Relaxed structures: AlSb

In AlSb, one Al atom in 27 was replaced by Fe or Bi. All runs used one cell of 54 atoms, in which the atoms and the lattice relaxed.

AlSb (F-43m), relaxed in HSE06 (our DFT code):
{"group": "F-43m", "cell": {"a": 6.17}, "sites": [["Al", "4a", 0, 0, 0], ["Sb", "4d", 0.25, 0.25, 0.75]]}

AlSb (F-43m), relaxed in HSE12s (our DFT code):
{"group": "F-43m", "cell": {"a": 6.168}, "sites": [["Al", "4a", 0, 0, 0], ["Sb", "4d", 0.25, 0.25, 0.75]]}

Fe substituting for Al in AlSb (F-43m), 1 in 27, spin-polarized, relaxed in HSE06 (our DFT code):
{"group": "F-43m", "cell": {"a": 18.505}, "sites": [["Al", "16e", 0.1666, 0.1666, 0.3334], ["Al", "16e", 0.1667, 0.1667, 0.6667], ["Al", "24f", 0, 0, 0.3333], ["Al", "48h", 0, 0.1666, 0.1666], ["Fe", "4a", 0, 0, 0], ["Sb", "4d", 0.25, 0.25, 0.75], ["Sb", "16e", 0.0828, 0.0828, 0.0828], ["Sb", "16e", 0.0833, 0.0833, 0.4167], ["Sb", "24g", 0.0834, 0.25, 0.25], ["Sb", "48h", 0.0833, 0.0833, 0.75]]}

Fe substituting for Al in AlSb (F-43m), 1 in 27, spin-polarized, relaxed in PBEsol (our DFT code):
{"group": "F-43m", "cell": {"a": 18.448}, "sites": [["Al", "16e", 0.1666, 0.1666, 0.6666], ["Al", "16e", 0.1667, 0.1667, 0.3333], ["Al", "24f", 0, 0, 0.3332], ["Al", "48h", 0.0006, 0.166, 0.166], ["Fe", "4a", 0, 0, 0], ["Sb", "4d", 0.25, 0.25, 0.75], ["Sb", "16e", 0.0805, 0.0805, 0.0805], ["Sb", "16e", 0.0833, 0.0833, 0.4167], ["Sb", "24g", 0.0833, 0.25, 0.25], ["Sb", "48h", 0.0833, 0.0833, 0.7502]]}

Fe substituting for Al in AlSb (F-43m), 1 in 27, spin-polarized, relaxed in r2SCAN (our DFT code):
{"group": "F-43m", "cell": {"a": 18.525}, "sites": [["Al", "16e", 0.1666, 0.1666, 0.3334], ["Al", "16e", 0.1667, 0.1667, 0.6667], ["Al", "24f", 0, 0, 0.3333], ["Al", "48h", 0.0001, 0.1664, 0.1664], ["Fe", "4a", 0, 0, 0], ["Sb", "4d", 0.25, 0.25, 0.75], ["Sb", "16e", 0.0823, 0.0823, 0.0823], ["Sb", "16e", 0.0833, 0.0833, 0.4167], ["Sb", "24g", 0.0834, 0.25, 0.25], ["Sb", "48h", 0.0833, 0.0833, 0.7501]]}

Fe substituting for Al in AlSb (F-43m), 1 in 27, spin-polarized, relaxed in r2SCAN+rVV10 (our DFT code):
{"group": "F-43m", "cell": {"a": 18.466}, "sites": [["Al", "16e", 0.1666, 0.1666, 0.3334], ["Al", "16e", 0.1667, 0.1667, 0.6667], ["Al", "24f", 0, 0, 0.3333], ["Al", "48h", 0.0001, 0.1664, 0.1664], ["Fe", "4a", 0, 0, 0], ["Sb", "4d", 0.25, 0.25, 0.75], ["Sb", "16e", 0.0822, 0.0822, 0.0822], ["Sb", "16e", 0.0833, 0.0833, 0.4167], ["Sb", "24g", 0.0834, 0.25, 0.25], ["Sb", "48h", 0.0833, 0.0833, 0.7501]]}

Fe substituting for Al in AlSb (F-43m), 1 in 27, spin-polarized, relaxed in HSE12s (our DFT code):
{"group": "F-43m", "cell": {"a": 18.505}, "sites": [["Al", "16e", 0.1666, 0.1666, 0.3334], ["Al", "16e", 0.1667, 0.1667, 0.6667], ["Al", "24f", 0, 0, 0.3333], ["Al", "48h", 0, 0.1667, 0.8333], ["Fe", "4a", 0, 0, 0], ["Sb", "4d", 0.25, 0.25, 0.75], ["Sb", "16e", 0.0831, 0.0831, 0.0831], ["Sb", "16e", 0.0833, 0.0833, 0.4167], ["Sb", "24g", 0.0834, 0.25, 0.25], ["Sb", "48h", 0.0833, 0.0833, 0.75]]}

Bi substituting for Al in AlSb (F-43m), 1 in 27, relaxed in HSE06 (our DFT code):
{"group": "F-43m", "cell": {"a": 18.6}, "sites": [["Al", "16e", 0.1666, 0.1666, 0.3334], ["Al", "16e", 0.1666, 0.1666, 0.6666], ["Al", "24f", 0, 0, 0.3334], ["Al", "48h", 0.0006, 0.1683, 0.8317], ["Bi", "4a", 0, 0, 0], ["Sb", "4d", 0.25, 0.25, 0.75], ["Sb", "16e", 0.0833, 0.0833, 0.4167], ["Sb", "16e", 0.0922, 0.0922, 0.0922], ["Sb", "24g", 0.0834, 0.25, 0.25], ["Sb", "48h", 0.0833, 0.0833, 0.7499]]}

Bi substituting for Al in AlSb (F-43m), 1 in 27, relaxed in PBEsol (our DFT code):
{"group": "F-43m", "cell": {"a": 18.56}, "sites": [["Al", "16e", 0.1666, 0.1666, 0.3334], ["Al", "16e", 0.1667, 0.1667, 0.6667], ["Al", "24f", 0, 0, 0.3335], ["Al", "48h", 0.0008, 0.1683, 0.8317], ["Bi", "4a", 0, 0, 0], ["Sb", "4d", 0.25, 0.25, 0.75], ["Sb", "16e", 0.0833, 0.0833, 0.4167], ["Sb", "16e", 0.0923, 0.0923, 0.0923], ["Sb", "24g", 0.0834, 0.25, 0.25], ["Sb", "48h", 0.0833, 0.0833, 0.7498]]}

Bi substituting for Al in AlSb (F-43m), 1 in 27, relaxed in r2SCAN (our DFT code):
{"group": "F-43m", "cell": {"a": 18.625}, "sites": [["Al", "16e", 0.1666, 0.1666, 0.3334], ["Al", "16e", 0.1666, 0.1666, 0.6666], ["Al", "24f", 0, 0, 0.3334], ["Al", "48h", 0.0006, 0.1683, 0.8317], ["Bi", "4a", 0, 0, 0], ["Sb", "4d", 0.25, 0.25, 0.75], ["Sb", "16e", 0.0833, 0.0833, 0.4167], ["Sb", "16e", 0.0924, 0.0924, 0.0924], ["Sb", "24g", 0.0834, 0.25, 0.25], ["Sb", "48h", 0.0833, 0.0833, 0.7499]]}

Bi substituting for Al in AlSb (F-43m), 1 in 27, relaxed in r2SCAN+rVV10 (our DFT code):
{"group": "F-43m", "cell": {"a": 18.564}, "sites": [["Al", "16e", 0.1666, 0.1666, 0.3334], ["Al", "16e", 0.1666, 0.1666, 0.6666], ["Al", "24f", 0, 0, 0.3334], ["Al", "48h", 0.0007, 0.1683, 0.8317], ["Bi", "4a", 0, 0, 0], ["Sb", "4d", 0.25, 0.25, 0.75], ["Sb", "16e", "1/12", "1/12", "5/12"], ["Sb", "16e", 0.0924, 0.0924, 0.0924], ["Sb", "24g", 0.0833, 0.25, 0.25], ["Sb", "48h", 0.0833, 0.0833, 0.7499]]}

Bi substituting for Al in AlSb (F-43m), 1 in 27, relaxed in HSE12s (our DFT code):
{"group": "F-43m", "cell": {"a": 18.594}, "sites": [["Al", "16e", 0.1666, 0.1666, 0.3334], ["Al", "16e", 0.1666, 0.1666, 0.6666], ["Al", "24f", 0, 0, 0.3334], ["Al", "48h", 0.0006, 0.1683, 0.8317], ["Bi", "4a", 0, 0, 0], ["Sb", "4d", 0.25, 0.25, 0.75], ["Sb", "16e", 0.0833, 0.0833, 0.4167], ["Sb", "16e", 0.0922, 0.0922, 0.0922], ["Sb", "24g", 0.0834, 0.25, 0.25], ["Sb", "48h", 0.0833, 0.0833, 0.7499]]}

Bi substituting for Al in AlSb (F-43m), 1 in 27, relaxed in LDA (CP2K):
{"group": "F-43m", "cell": {"a": 18.389}, "sites": [["Al", "16e", 0.1666, 0.1666, 0.3334], ["Al", "16e", 0.1667, 0.1667, 0.6667], ["Al", "24f", 0, 0, 0.3335], ["Al", "48h", 0.0008, 0.1683, 0.8317], ["Bi", "4a", 0, 0, 0], ["Sb", "4d", 0.25, 0.25, 0.75], ["Sb", "16e", 0.0833, 0.0833, 0.4167], ["Sb", "16e", 0.0925, 0.0925, 0.0925], ["Sb", "24g", 0.0833, 0.25, 0.25], ["Sb", "48h", 0.0833, 0.0833, 0.7498]]}
